Relaxed structures: YNbO4

In YNbO4, every Y atom was replaced by Al or Sc. Each began in the structure of YNbO4, and the atoms and the lattice relaxed within its symmetry.

ScNbO4 (P-4m2), held on the lattice of YNbO4, relaxed in PBEsol (Quantum ESPRESSO):
{"group": "P-4m2", "cell": {"a": 3.556, "c": 5.349}, "sites": [["Nb", "1c", 0.5, 0.5, 0.5], ["O", "2g", 0, 0.5, 0.3385], ["O", "2g", 0, 0.5, 0.8035], ["Sc", "1a", 0, 0, 0]]}
